Relaxed structures: Cs2NaSbCl6

One point defect at a time was put into Cs2NaSbCl6: Cl vacancy; Sb vacancy. The perfect cell has 40 atoms. Its lattice was held, and the atoms relaxed.

Cs2NaSbCl6 (Fm-3m), relaxed in HSE06:
{"group": "Fm-3m", "cell": {"a": 10.876}, "sites": [["Cl", "24e", 0, 0, 0.2565], ["Cs", "8c", 0.25, 0.25, 0.25], ["Na", "4a", 0, 0, 0], ["Sb", "4b", 0, 0, 0.5]]}

Cs2NaSbCl6 (Fm-3m), relaxed in r2SCAN+D3(BJ)-ATM:
{"group": "Fm-3m", "cell": {"a": 10.72}, "sites": [["Cl", "24e", 0, 0, 0.2535], ["Cs", "8c", 0.25, 0.25, 0.25], ["Na", "4a", 0, 0, 0], ["Sb", "4b", 0, 0, 0.5]]}

A neutral Cl vacancy in Cs2NaSbCl6 (Fm-3m), 40-atom cell, spin-polarized, relaxed in HSE06:
{"group": "P4mm", "cell": {"a": 10.876, "c": 10.876}, "sites": [["Cl", "1a", 0, 0, 0.2571], ["Cl", "1a", 0, 0, 0.7444], ["Cl", "1b", 0.5, 0.5, 0.7525], ["Cl", "2c", 0, 0.5, 0.2435], ["Cl", "2c", 0, 0.5, 0.7564], ["Cl", "4e", 0, 0.2434, 0.5048], ["Cl", "4e", 0, 0.2569, 0.0051], ["Cl", "4f", 0.2446, 0.5, 0.0195], ["Cl", "4f", 0.2564, 0.5, 0.4766], ["Cs", "4d", 0.2396, 0.2396, 0.252], ["Cs", "4d", 0.2615, 0.2615, 0.7455], ["Na", "1a", 0, 0, 0.0007], ["Na", "1b", 0.5, 0.5, 0.9904], ["Na", "2c", 0, 0.5, 0.5025], ["Sb", "1a", 0, 0, 0.507], ["Sb", "1b", 0.5, 0.5, 0.4624], ["Sb", "2c", 0, 0.5, 0.0064]]}

A neutral Cl vacancy in Cs2NaSbCl6 (Fm-3m), 40-atom cell, spin-polarized, relaxed in PBEsol:
{"group": "P4mm", "cell": {"a": 10.712, "c": 10.712}, "sites": [["Cl", "1a", 0, 0, 0.256], ["Cl", "1a", 0, 0, 0.7474], ["Cl", "1b", 0.5, 0.5, 0.7477], ["Cl", "2c", 0, 0.5, 0.247], ["Cl", "2c", 0, 0.5, 0.7557], ["Cl", "4e", 0, 0.2457, 0.5041], ["Cl", "4e", 0, 0.2546, 0.0048], ["Cl", "4f", 0.2469, 0.5, 0.018], ["Cl", "4f", 0.2544, 0.5, 0.4795], ["Cs", "4d", 0.2404, 0.2404, 0.2521], ["Cs", "4d", 0.2608, 0.2608, 0.7445], ["Na", "1a", 0, 0, 0.0006], ["Na", "1b", 0.5, 0.5, 0.9904], ["Na", "2c", 0, 0.5, 0.5024], ["Sb", "1a", 0, 0, 0.5063], ["Sb", "1b", 0.5, 0.5, 0.4635], ["Sb", "2c", 0, 0.5, 0.0058]]}

A neutral Cl vacancy in Cs2NaSbCl6 (Fm-3m), 40-atom cell, spin-polarized, relaxed in r2SCAN:
{"group": "P4mm", "cell": {"a": 10.786, "c": 10.786}, "sites": [["Cl", "1a", 0, 0, 0.2548], ["Cl", "1a", 0, 0, 0.7465], ["Cl", "1b", 0.5, 0.5, 0.7509], ["Cl", "2c", 0, 0.5, 0.2461], ["Cl", "2c", 0, 0.5, 0.7549], ["Cl", "4e", 0, 0.2456, 0.5046], ["Cl", "4e", 0, 0.2547, 0.0029], ["Cl", "4f", 0.2469, 0.5, 0.0182], ["Cl", "4f", 0.2546, 0.5, 0.4803], ["Cs", "4d", 0.2404, 0.2404, 0.2523], ["Cs", "4d", 0.2604, 0.2604, 0.7462], ["Na", "1a", 0, 0, 0.0005], ["Na", "1b", 0.5, 0.5, 0.9907], ["Na", "2c", 0, 0.5, 0.5019], ["Sb", "1a", 0, 0, 0.5067], ["Sb", "1b", 0.5, 0.5, 0.4606], ["Sb", "2c", 0, 0.5, 0.0054]]}

A neutral Cl vacancy in Cs2NaSbCl6 (Fm-3m), 40-atom cell, spin-polarized, relaxed in r2SCAN+D3(BJ)-ATM:
{"group": "P4mm", "cell": {"a": 10.72, "c": 10.72}, "sites": [["Cl", "1a", 0, 0, 0.2542], ["Cl", "1a", 0, 0, 0.7475], ["Cl", "1b", 0.5, 0.5, 0.7502], ["Cl", "2c", 0, 0.5, 0.247], ["Cl", "2c", 0, 0.5, 0.7542], ["Cl", "4e", 0, 0.2465, 0.5048], ["Cl", "4e", 0, 0.2538, 0.0022], ["Cl", "4f", 0.2478, 0.5, 0.0188], ["Cl", "4f", 0.2541, 0.5, 0.4807], ["Cs", "4d", 0.2407, 0.2407, 0.2523], ["Cs", "4d", 0.2602, 0.2602, 0.7464], ["Na", "1a", 0, 0, 0.0005], ["Na", "1b", 0.5, 0.5, 0.9912], ["Na", "2c", 0, 0.5, 0.5018], ["Sb", "1a", 0, 0, 0.5067], ["Sb", "1b", 0.5, 0.5, 0.4587], ["Sb", "2c", 0, 0.5, 0.0053]]}

A neutral Sb vacancy in Cs2NaSbCl6 (Fm-3m), 40-atom cell, spin-polarized, relaxed in HSE06:
39
Lattice="0 10.8758 0 0 0 10.8758 10.8758 0 0" pbc="T T T"
Sb 5.43 0.002 0.006
Na 10.868 0.002 0.006
Cl 5.022 2.475 0.021
Cl 8.406 4.975 0.004
Na 5.43 5.44 0.006
Sb 10.868 5.44 0.006
Cl 2.454 5.905 0.009
Cl 10.366 7.93 0.021
Cl 2.94 10.444 0.276
Cl 5.691 0.013 2.497
Cl 5.47 5.439 2.527
Cl 10.868 5.424 2.508
Cl 10.417 0.046 2.947
Cs 3.026 3.112 3.043
Cs 7.819 3.019 3.092
Cs 3.115 7.835 3.067
Cs 7.874 7.813 3.082
Cl 2.461 0.034 5.028
Na 5.43 0.002 5.444
Sb 10.868 0.002 5.444
Cl 5.392 2.524 5.435
Na 10.868 5.44 5.444
Cl 2.517 5.463 5.436
Cl 0.019 8.378 5.397
Cl 10.841 2.502 5.492
Cl 8.343 5.417 5.452
Cl 5.469 8.356 5.454
Cl 8.399 10.846 5.861
Cs 7.745 3.045 7.822
Cs 2.986 3.068 7.807
Cs 7.834 7.768 7.845
Cs 3.041 7.861 7.797
Cl 0.443 10.834 7.942
Cl 5.391 5.441 8.361
Cl 10.868 5.456 8.381
Cl 5.17 10.867 8.391
Cl 7.92 0.436 10.613
Cl 0.494 2.95 10.867
Cl 5.838 8.405 10.867

A neutral Sb vacancy in Cs2NaSbCl6 (Fm-3m), 40-atom cell, spin-polarized, relaxed in PBEsol:
39
Lattice="0 10.7116 0 0 0 10.7116 10.7116 0 0" pbc="T T T"
Sb 5.348 0.002 0.006
Na 10.704 0.002 0.006
Cl 4.944 2.484 0.01
Na 5.348 5.358 0.006
Sb 10.704 5.358 0.006
Cl 2.465 5.842 0.016
Cl 10.164 7.848 0.02
Cl 5.753 8.232 0.002
Cl 2.855 10.269 0.235
Cl 5.569 0.012 2.508
Cl 10.699 5.341 2.52
Cl 5.4 5.371 2.531
Cl 10.19 0.057 2.872
Cs 7.709 2.959 3.026
Cs 2.967 3.091 2.964
Cs 3.073 7.747 3.013
Cs 7.781 7.714 3.039
Cl 2.464 0.119 4.906
Cl 5.302 2.528 5.338
Cl 0.11 8.207 5.289
Na 5.348 0.002 5.362
Sb 10.704 0.002 5.362
Cl 10.587 2.509 5.435
Cl 8.176 5.326 5.371
Cl 2.52 5.39 5.353
Na 10.704 5.358 5.362
Cl 5.394 8.188 5.386
Cl 8.233 10.597 5.818
Cs 2.916 3.002 7.685
Cs 7.623 2.969 7.711
Cs 2.988 7.756 7.698
Cs 7.729 7.625 7.76
Cl 0.507 10.659 7.852
Cl 5.297 5.344 8.193
Cl 10.709 5.375 8.204
Cl 5.127 10.704 8.216
Cl 7.841 0.447 10.489
Cl 0.532 2.868 10.704
Cl 8.231 4.874 10.708

A neutral Sb vacancy in Cs2NaSbCl6 (Fm-3m), 40-atom cell, spin-polarized, relaxed in r2SCAN:
39
Lattice="0 10.786 0 0 0 10.786 10.786 0 0" pbc="T T T"
Sb 5.385 0.002 0.006
Na 10.778 0.002 0.006
Cl 5.071 2.502 0.013
Cl 8.282 5.042 0.017
Na 5.385 5.395 0.006
Sb 10.778 5.395 0.006
Cl 10.38 7.917 0.016
Cl 5.7 8.288 -0.001
Cl 2.864 10.437 0.206
Cl 5.569 0.005 2.518
Cl 0.004 5.388 2.524
Cl 5.413 5.389 2.534
Cl 10.475 0.035 2.87
Cs 2.967 3.037 2.987
Cs 7.784 2.96 3.03
Cs 3.046 7.805 3.002
Cs 7.832 7.772 3.022
Cl 2.494 0.032 5.132
Na 5.385 0.002 5.399
Sb 10.778 0.002 5.399
Cl 5.352 2.53 5.392
Cl 10.751 2.517 5.432
Cl 2.521 5.418 5.39
Cl 8.249 5.373 5.408
Na 10.778 5.395 5.399
Cl 0.02 8.274 5.366
Cl 5.418 8.26 5.406
Cl 8.276 10.759 5.666
Cs 2.939 3.018 7.777
Cs 7.725 2.985 7.796
Cs 2.986 7.83 7.768
Cs 7.804 7.753 7.812
Cl 0.296 10.756 7.928
Cl 5.358 5.401 8.265
Cl 10.767 5.402 8.275
Cl 5.202 10.785 8.281
Cl 7.907 0.353 10.593
Cl 0.391 2.873 10.782
Cl 2.488 5.748 10.782

A neutral Sb vacancy in Cs2NaSbCl6 (Fm-3m), 40-atom cell, spin-polarized, relaxed in r2SCAN+D3(BJ)-ATM:
39
Lattice="0 10.7195 0 0 0 10.7195 10.7195 0 0" pbc="T T T"
Sb 5.352 0.002 0.006
Na 10.712 0.002 0.006
Cl 5.036 2.499 0.012
Cl 0.409 2.844 0.007
Cl 8.221 4.996 0.024
Na 5.352 5.362 0.006
Sb 10.712 5.362 0.006
Cl 10.295 7.88 0.006
Cl 5.669 8.225 0
Cl 2.835 10.368 0.251
Cl 5.576 0.007 2.512
Cl 0.01 5.364 2.52
Cl 5.383 5.354 2.53
Cl 10.353 0.022 2.842
Cs 7.753 2.931 3.005
Cs 2.939 3.011 2.953
Cs 7.798 7.736 2.996
Cs 3.021 7.762 2.976
Cl 2.489 0.034 5.054
Cl 0.023 8.208 5.346
Na 5.352 0.002 5.366
Sb 10.712 0.002 5.366
Cl 5.319 2.526 5.356
Cl 10.681 2.516 5.386
Cl 8.187 5.342 5.375
Cl 2.517 5.382 5.357
Na 10.712 5.362 5.366
Cl 5.386 8.198 5.375
Cl 8.215 10.69 5.678
Cs 2.907 2.988 7.735
Cs 2.952 7.793 7.727
Cs 7.683 2.961 7.756
Cs 7.766 7.713 7.779
Cl 0.351 10.702 7.89
Cl 5.321 5.369 8.202
Cl 10.694 5.36 8.212
Cl 5.129 10.716 8.22
Cl 7.869 0.356 10.481
Cl 2.483 5.728 10.708
